Relaxed structures: WMo2S3Se3

The amount of P in WMo2S3Se3 was varied, by putting it in place of one S atom (site 2 of 3) in cells of 27 and 18 atoms. In each cell the atoms and the lattice relaxed.

P substituting for S (site 2 of 3) in WMo2S3Se3 (Cm), 11.1% P, relaxed in PBE+D3(BJ) (VASP):
27
Lattice="-6.1686 -4.8473 -0.055 -6.1686 4.8473 -0.055 -1.1642 4.8473 -8.3098" pbc="T T T"
Se -11.751 3.231 -7.757
Se -5.575 1.616 -7.701
Se -5.583 4.848 -7.702
Se -8.879 1.616 -7.199
Se -8.878 4.842 -7.201
Se -2.709 3.237 -7.146
Mo -6.948 -1.614 -5.569
Mo -6.938 1.616 -5.579
Mo -6.948 4.846 -5.569
Se -5.126 0.001 -4.87
Se -11.302 1.616 -4.928
Se -5.126 3.23 -4.87
S -8.315 0.008 -4.446
S -2.153 1.616 -4.379
S -8.315 3.223 -4.446
W -6.57 0.003 -2.798
W -6.57 3.228 -2.798
W -0.41 1.616 -2.745
S -4.92 -1.615 -2.118
P -4.871 1.616 -2.124
S -4.92 4.847 -2.118
S -7.997 -1.623 -1.705
S -7.994 1.616 -1.71
S -1.829 0.007 -1.65
Mo -6.205 -1.622 -0.093
Mo -6.205 1.616 -0.101
Mo -0.037 0.006 -0.038

P substituting for S (site 2 of 3) in WMo2S3Se3 (Cm), 16.7% P, relaxed in PBE+D3(BJ) (VASP):
18
Lattice="-0.0066 -6.4759 0.0022 6.0973 -1.6125 0.0653 1.1659 1.6173 8.3259" pbc="T T T"
Se 1.742 -4.861 0.666
Se 1.743 -1.617 0.67
Se 4.552 -6.464 1.23
Se 4.555 -3.234 1.229
Mo 6.479 -6.468 2.863
Mo 6.478 -3.236 2.868
Se 2.197 -3.24 3.501
Se 2.195 -0.001 3.503
S 5.112 -4.855 4.002
S 5.118 -1.607 3.992
W 6.861 -4.851 5.644
W 6.855 -1.616 5.644
P 2.444 -4.861 6.256
S 2.409 -1.618 6.261
S 5.432 -3.24 6.745
S 5.441 0.014 6.728
Mo 7.222 -6.471 8.347
Mo 7.225 -3.233 8.353
